Relaxed structures: Cd2SeTe

Films of Cd2SeTe with (11-20) faces were cut to different thicknesses. Each has the bulk's composition, and bare surfaces. The in-plane lattice was held at the bulk's, and all atoms relaxed.

The (11-20) surface of Cd2SeTe (P3m1), 6.7 Å film, relaxed in PBEsol (GPAW):
12
Lattice="7.256 0 0 0 7.679 0 0 0 17.4477" pbc="T T F"
Te 6.309 3.629 6.231
Se 2.683 6.521 6.45
Cd 0.23 5.976 6.947
Cd 3.772 4.267 7.023
Te 6.228 0.019 8.724
Se 2.624 2.599 8.724
Cd 7.187 2.694 8.724
Cd 3.361 7.658 8.724
Cd 3.772 4.267 10.424
Cd 0.23 5.976 10.5
Se 2.683 6.521 10.998
Te 6.309 3.629 11.216

The (11-20) surface of Cd2SeTe (P3m1), 8.9 Å film, relaxed in PBEsol (GPAW):
16
Lattice="7.256 0 0 0 7.679 0 0 0 19.6716" pbc="T T F"
Te 6.311 3.702 6.119
Se 2.696 6.46 6.504
Cd 3.835 4.245 7.144
Cd 0.252 5.95 7.087
Cd 7.248 2.638 8.5
Cd 3.425 0.004 8.68
Te 6.265 0.023 8.817
Se 2.645 2.574 8.764
Te 6.265 3.862 10.854
Se 2.645 6.413 10.908
Cd 3.425 3.844 10.992
Cd 7.248 6.478 11.171
Cd 3.835 0.406 12.528
Cd 0.252 2.111 12.585
Se 2.696 2.621 13.168
Te 6.311 7.542 13.553
